Relaxed structures: Sc3In2N5

In Sc3In2N5, one In atom in 6 was replaced by Ti or Zn. All runs used one cell of 30 atoms, in which the atoms and the lattice relaxed.

Ti substituting for In in Sc3In2N5 (C2/m), 1 in 6, spin-polarized, relaxed in PBE (VASP):
30
Lattice="5.3202 -4.8618 -0.0008 5.3202 4.8618 -0.0008 -3.8703 0 6.9087" pbc="T T T"
N 5.328 -1.618 0.003
N 5.328 1.618 0.003
Sc 3.868 -3.236 0.68
Sc 3.864 0 0.673
Sc 3.868 3.236 0.68
N 2.489 -1.617 1.336
N 2.489 1.617 1.336
N 7.813 0 1.353
In 0.979 0 2.045
In 6.308 -1.611 2.082
In 6.308 1.611 2.082
N 4.781 -3.245 2.748
N 4.781 3.245 2.748
N 4.799 0 2.872
Sc 3.412 -1.6 3.454
Sc 8.666 0 3.469
Sc 3.412 1.6 3.454
N 1.996 0 4.142
N 1.951 -3.309 4.196
N 1.951 3.309 4.196
In 0.474 -1.624 4.84
In 0.474 1.624 4.84
Ti 5.741 0 4.931
N 4.365 -1.514 5.519
N 4.365 1.514 5.519
N -1.039 0 5.571
Sc 2.877 -3.238 6.193
Sc 2.897 0 6.227
Sc 2.877 3.238 6.193
N 6.704 0 6.764

Zn substituting for In in Sc3In2N5 (C2/m), 1 in 6, relaxed in PBE (VASP):
30
Lattice="5.3321 -4.8834 -0.0082 5.3321 4.8834 -0.0082 -3.8886 0 6.9213" pbc="T T T"
N 5.33 -1.631 -0.005
N 5.33 1.631 -0.005
Sc 3.87 -3.265 0.654
Sc 3.875 0 0.678
Sc 3.87 3.265 0.654
N 2.508 -1.627 1.333
N 7.84 0 1.324
N 2.508 1.627 1.333
In 6.321 -1.617 2.082
In 0.984 0 2.056
In 6.321 1.617 2.082
N 4.783 -3.257 2.756
N 4.786 0 2.763
N 4.783 3.257 2.756
Sc 3.43 -1.612 3.464
Sc 8.679 0 3.464
Sc 3.43 1.612 3.464
N 2.003 0 4.15
N 2.013 -3.252 4.15
N 2.013 3.252 4.15
In 0.46 -1.656 4.85
Zn 5.758 0 4.894
In 0.46 1.656 4.85
N 4.267 -1.62 5.569
N -1.067 0 5.574
N 4.267 1.62 5.569
Sc 2.87 -3.267 6.202
Sc 2.921 0 6.201
Sc 2.87 3.267 6.202
N 6.759 0 6.881
